Crystal record: Zr4V2C3 (P31m)

This crystal was derived from Nb4V2C3 (P31m; itself made from Nb2C by substitution) by replacing Nb by Zr.

We optimised the atoms and lattice with plane-wave r2SCAN in our DFT code, keeping the symmetry. For comparison we relaxed it with the hybrid HSE06 (our DFT code), PBEsol (our DFT code) and the machine-learned potential SevenNet-l3i5.

Computing times, on virtual CPUs of a shared AMD EPYC server
Method | k-points | One run
r2SCAN (our DFT code) | 7×7×6 | 60 s on 1 CPU
PBEsol (our DFT code) | 7×7×6 | 32 s on 1 CPU
SCAN (VASP) | 7×7×6 | not given
mBEEF (VASP) | 7×7×6 | not given
HSE06 (our DFT code) | 7×7×6 | 68 s on 6 CPUs
HISS (our DFT code) | 7×7×6 | 90 s on 6 CPUs
SevenNet-l3i5 | n/a | under 1 s on 1 CPU
One run is the wall time to compute the 9-atom cell from scratch, at fixed geometry with those k-points, plus any analysis of its bands, orbitals and charges, which differs between methods.

The formation energy's elemental references include diamond-cubic C. HSE06 tends to make a metal's bands too wide and its moments too large, so a GGA is often nearer to measurement. The density of states is a broadened average over interpolated bands, and can be 20% or more from the value at the Fermi level itself.

The crystal is trigonal, P31m (No. 157), with a = 5.509 Å, c = 5.129 Å. Its sites are C 3c (0, 0.3456, 0.021); V 2b (1/3, 2/3, 0.216); Zr 3c (0, 0.6616, 0.749), 1a (0, 0, 0.259).

At 0 K, PBEsol finds it unstable against strain.

Method | Formation energy (eV/atom) | Volume per atom (Å³) | Density of states at E_F (states/eV per atom) | Highest phonon at Γ (cm⁻¹)
r2SCAN | −0.545 | 14.98 | 0.95 | n/a
HSE06 | −0.533 | 14.77 | 0.76 | 643
PBEsol | −0.482 | 14.56 | 0.98 | 640
SevenNet-l3i5 | −0.536 | 15.35 | n/a | 639

It has no band gap in r2SCAN, and the states at the Fermi level are mainly Zr d and V d. It has none in HSE06 or HISS either.